Magnetic moments of Cr4Ti2Si5 (Ibam)

The starting structure is Materials Project mp-1208248.

Method
VASP relaxed the atoms and the lattice in PBE, with PBE PAW potentials (Si, Ti_pv, Cr_pv), a 520 eV cutoff, Gaussian smearing of 0.1 eV and 6×6×6 k-points along the computed cell's own vectors. The spins are collinear and spin–orbit coupling is left out, so no moment has an orbital part. An atom's moment is the part within a sphere round it, so the atoms' moments needn't add up to the cell's.

Computing times, on virtual CPUs of a shared server
Method | k-points | Work | Runs | Total CPU time
PBE (VASP) | 6×6×6 | 1 cell of 22 atoms, relaxed | 4 | 6.7 h
A total includes any relaxation, mostly from another method's geometry, and further runs for band edges, spin states, other properties or references, whose cells and meshes can differ.

The PBE formation energy is against the pure elements, each relaxed by the same method, and has no fitted corrections. In a test on known compounds, such values lay typically 0.05 eV per atom from measured enthalpies, and over 0.18 in one case of ten. It doesn't show whether the crystal is stable against other compounds.

Results
Net spin moment of the 22-atom cell: PBE gives 0.00 μB
Formation energy: PBE gives −0.556 eV/atom
Volume: PBE gives 12.74 Å³ per atom

In PBE the state given has no atom with a moment of 0.1 μB or more, and no gap or one of under 0.1 eV. Its spins started with sizes of 3 μB on Cr. The crystal was first relaxed from a start with parallel spins, and two other patterns of signs were then tried at that geometry. Both ended with much the same moments as the first. An order that wasn't tried may lie lower. The relaxation kept the symmetry of the atoms and their starting spins. Any distortions of under 0.02 Å were then averaged out.

Structure
The crystal is orthorhombic, Ibam (No. 72), with a = 7.423 Å, b = 15.764 Å, c = 4.792 Å. These and the sites are of the conventional cell, and the computed one has 22 atoms.

Element | Site | Position | Spin moment in PBE (μB)
Si | 8j | 0.2068, 0.2124, 0 | 0.00
Si | 4a | 0, 0, 1/4 | 0.00
Si | 8j | 0.0822, 0.4356, 0 | 0.00
Ti | 8j | 0.3849, 0.3581, 0 | 0.00
Cr | 8g | 0, 0.3080, 1/4 | 0.00
Cr | 8j | 0.2520, 0.0637, 0 | 0.00